Relaxed structures: Sc2GeTe4

In Sc2GeTe4, every Sc atom was replaced by Ga, In, Sb or Bi. Each began in the structure of Sc2GeTe4, and the atoms and the lattice relaxed within its symmetry.

Sc2GeTe4 (C2/m), relaxed in LDA (our DFT code):
{"group": "C2/m", "cell": {"a": 15.136, "b": 4.055, "c": 7.043, "beta": 116.16}, "sites": [["Ge", "2a", 0, 0, 0], ["Sc", "4i", 0.2425, 0.5, 0.7229], ["Te", "4i", 0.1196, 0, 0.4586], ["Te", "4i", 0.1342, 0.5, 0.9722]]}

Ga2GeTe4 (C2/m), relaxed in LDA (our DFT code):
{"group": "C2/m", "cell": {"a": 13.666, "b": 4.249, "c": 6.849, "beta": 109.35}, "sites": [["Ga", "4i", 0.2119, 0.5, 0.6752], ["Ge", "2a", 0, 0, 0], ["Te", "4i", 0.1151, 0, 0.4364], ["Te", "4i", 0.1395, 0.5, 0.9842]]}

In2GeTe4 (C2/m), relaxed in LDA (our DFT code):
{"group": "C2/m", "cell": {"a": 14.569, "b": 4.235, "c": 7.187, "beta": 114.31}, "sites": [["Ge", "2a", 0, 0, 0], ["In", "4i", 0.23, 0.5, 0.7057], ["Te", "4i", 0.1094, 0, 0.4395], ["Te", "4i", 0.1329, 0.5, 0.9847]]}

Sb2GeTe4 (C2/m), relaxed in PBEsol (VASP):
{"group": "C2/m", "cell": {"a": 16.032, "b": 4.183, "c": 7.359, "beta": 116.74}, "sites": [["Ge", "2a", 0, 0, 0], ["Sb", "4i", 0.2452, 0.5, 0.7329], ["Te", "4i", 0.1194, 0, 0.4466], ["Te", "4i", 0.1205, 0.5, 0.9595]]}

Sb2GeTe4 (C2/m), relaxed in LDA (our DFT code):
{"group": "C2/m", "cell": {"a": 15.831, "b": 4.155, "c": 7.3, "beta": 116.65}, "sites": [["Ge", "2a", 0, 0, 0], ["Sb", "4i", 0.244, 0.5, 0.7315], ["Te", "4i", 0.1178, 0, 0.4464], ["Te", "4i", 0.1205, 0.5, 0.96]]}

Bi2GeTe4 (C2/m), relaxed in LDA (our DFT code):
{"group": "C2/m", "cell": {"a": 15.705, "b": 4.252, "c": 7.488, "beta": 116.69}, "sites": [["Bi", "4i", 0.2386, 0.5, 0.7225], ["Ge", "2a", 0, 0, 0], ["Te", "4i", 0.1098, 0, 0.4385], ["Te", "4i", 0.122, 0.5, 0.968]]}

Ga2GeTe4 (C2/m), held on the lattice of Sc2GeTe4, relaxed in PBEsol (VASP):
{"group": "C2/m", "cell": {"a": 15.298, "b": 4.096, "c": 7.121, "beta": 116.12}, "sites": [["Ga", "4i", 0.2415, 0.5, 0.7079], ["Ge", "2a", 0, 0, 0], ["Te", "4i", 0.1226, 0, 0.4574], ["Te", "4i", 0.137, 0.5, 0.981]]}

Ga2GeTe4 (C2/m), held on the lattice of Sc2GeTe4, relaxed in LDA (our DFT code):
{"group": "C2/m", "cell": {"a": 15.13, "b": 4.057, "c": 7.04, "beta": 116.1}, "sites": [["Ga", "4i", 0.2408, 0.5, 0.7083], ["Ge", "2a", 0, 0, 0], ["Te", "4i", 0.1221, 0, 0.4572], ["Te", "4i", 0.1364, 0.5, 0.9792]]}
